Hexagonal Mg3Y3RhAgZn from first principles

Mg3Y3RhAgZn was modelled from Mg3Y3RhAgCu (P-6) by replacing Cu by Zn.

Method
VASP relaxed the cell in r2SCAN, with PBE PAW potentials (Mg, Zn, Y_sv, Rh_pv, Ag), a 500 eV cutoff, Gaussian smearing of 0.1 eV. That geometry also served for the hybrid HSE06 (VASP). A copy was also relaxed with PBEsol (Quantum ESPRESSO) and the machine-learned potential PET-MAD-S 1.6.

Computing times, on virtual CPUs of a shared Intel Xeon server
Method | k-points | One run
r2SCAN (VASP) | 5×5×8 | not given
PBEsol (Quantum ESPRESSO) | 5×5×8 | 1.8 min on 8 CPUs
LAK (VASP) | 5×5×8 | not given
HSE06 (VASP) | 6×6×8 | not given
MN12-SX (VASP) | 6×6×8 | not given
PET-MAD-S 1.6 | n/a | under 1 s on 1 CPU
PBEsol+DMFT (w2dynamics) | 8×6×6 | not given
One run is the wall time to compute the 9-atom cell from scratch, at fixed geometry with those k-points, plus any analysis of its bands, orbitals and charges, which differs between methods. HSE06 (VASP) takes its exact exchange from every second k-point along each axis. MN12-SX (VASP) takes its exact exchange from every second k-point along each axis. DMFT's k-points and times are for primitive cells, which can have fewer atoms, and one run covers its bands and all the iterations of its loop.

HSE06 tends to make a metal's bands too wide and its moments too large, so a GGA is often nearer to measurement. The density of states is a broadened average over interpolated bands, and can be 20% or more from the value at the Fermi level itself.

Structure
data_Mg3Y3RhAgZn
_symmetry_space_group_name_H-M 'P-6'
_symmetry_Int_Tables_number 174
_cell_length_a 7.766
_cell_length_b 7.766
_cell_length_c 3.848
_cell_angle_alpha 90
_cell_angle_beta 90
_cell_angle_gamma 120
loop_
_atom_site_label
_atom_site_fract_x
_atom_site_fract_y
_atom_site_fract_z
Mg1 0.0826 0.663 0.5
Zn1 0.3333 0.6667 0
Y1 0.3069 0.0672 0
Rh1 0 0 0.5
Ag1 0.6667 0.3333 0.5

Stability
At 0 K, PET-MAD-S 1.6 finds no imaginary vibration in a supercell of 18 atoms.

Properties
Property | Method and value
Formation energy (eV/atom) | r2SCAN gives −0.442, PBEsol gives −0.406, PET-MAD-S 1.6 gives −0.443
Volume per atom (Å³) | r2SCAN gives 22.33, PBEsol gives 21.66, PET-MAD-S 1.6 gives 22.49
Bulk modulus (GPa) | PET-MAD-S 1.6 gives 59
Density of states at E_F (states/eV per atom) | r2SCAN gives 0.74, HSE06 gives 0.60, PBEsol gives 0.80

It has no band gap in r2SCAN. It has none in HSE06 or MN12-SX either. With 6×6×10 k-points in place of 5×5×8, r2SCAN gives a density of states at E_F of 0.81 states/eV per atom. Dynamical mean-field theory (PBEsol+DMFT in w2dynamics; U = 4.5 eV and J = 0.67 eV on Rh d) describes the paramagnet at 600 K. Such results depend on U and J. The paramagnet is a Fermi liquid. It has a mass enhancement of 1.0 and no large unscreened d moment.